Relaxed structures: Pb5SeTe4

In Pb5SeTe4, every Pb atom was replaced by Cd, Sn or Eu. Each began in the structure of Pb5SeTe4, and the atoms and the lattice relaxed within its symmetry.

Sn5SeTe4 (C2/m), held on the lattice of Pb5SeTe4, relaxed in PBE (VASP):
{"group": "C2/m", "cell": {"a": 15.231, "b": 4.594, "c": 11.249, "beta": 119.48}, "sites": [["Se", "2c", 0, 0, 0.5], ["Sn", "2a", 0, 0, 0], ["Sn", "4i", 0.0951, 0.5, 0.4069], ["Sn", "4i", 0.1953, 0, 0.791], ["Te", "4i", 0.1041, 0.5, 0.9042], ["Te", "4i", 0.1965, 0, 0.3041]]}
